Crystal record: CoAl2 (P-62m)

The starting structure is a calculated one from the Alexandria database (agm002250931).

The geometry is from r2SCAN (our DFT code, 500 eV cutoff) under symmetry constraints. Values from the hybrid HSE06 (our DFT code), PBEsol (our DFT code) and the machine-learned potential PET-OMat-S follow a separate relaxation.

Computing times, on virtual CPUs of a shared AMD EPYC server
Method | k-points | One run
r2SCAN (our DFT code) | 6×6×12 | 61 s on 1 CPU
r2SCAN (VASP) | 6×6×12 | not given
PBEsol (our DFT code) | 6×6×12 | 31 s on 1 CPU
r2SCAN+rVV10 (our DFT code) | 6×6×12 | 38 s on 1 CPU
mTASK (VASP) | 6×6×12 | not given
HISS (our DFT code) | 6×6×11 | 66 s on 6 CPUs
HSE06 (our DFT code) | 6×6×11 | 79 s on 6 CPUs
PET-OMat-S | n/a | under 1 s on 1 CPU
PBEsol+DMFT (w2dynamics) | 16×8×8 | not given
One run is the wall time to compute the 9-atom cell from scratch, at fixed geometry with those k-points, plus any analysis of its bands, orbitals and charges, which differs between methods. DMFT's k-points and times are for primitive cells, which can have fewer atoms, and one run covers its bands and all the iterations of its loop.

The properties listed below are for a state with no moment on Co. HSE06 tends to make a metal's bands too wide and its moments too large, so a GGA is often nearer to measurement. The density of states is a broadened average over interpolated bands, and can be 20% or more from the value at the Fermi level itself.

Property | r2SCAN | HSE06 | PBEsol | PET-OMat-S
Formation energy (eV/atom) | −0.346 | −0.257 | −0.414 | −0.410
Volume per atom (Å³) | 12.75 | 12.67 | 12.77 | 13.12
Bulk modulus (GPa) | n/a | n/a | 149 | 136
Density of states at E_F (states/eV per atom) | 0.33 | 0.24 | 0.38 | n/a
Shear modulus (GPa) | n/a | n/a | 76 | 65
Debye temperature from elasticity (K) | n/a | n/a | 559 | 522
Highest phonon at Γ (cm⁻¹) | n/a | n/a | 415 | 400

It has no band gap in r2SCAN. It has none in HISS or HSE06 either. The force field EAM has no result, as it relaxes the crystal to another structure. Dynamical mean-field theory (PBEsol+DMFT in w2dynamics; U = 7.3 eV and J = 0.88 eV on Co d) describes the paramagnet at 600 K. Such results depend on U and J. The paramagnet is a Fermi liquid. It has a mass enhancement of 1.2 and no large unscreened d moment.

At 0 K, PBEsol finds no imaginary vibration at the zone centre.

The crystal is hexagonal (P-62m). Its primitive cell in POSCAR format:
CoAl2
1.0
6.8608 0 0
-3.4304 5.9416 0
0 0 2.8145
Al Co
6 3
Direct
0.3781 0 0
0.6219 0.6219 0
0 0.3781 0
0.7195 0 0.5
0.2805 0.2805 0.5
0 0.7195 0.5
0 0 0
0.3333 0.6667 0.5
0.6667 0.3333 0.5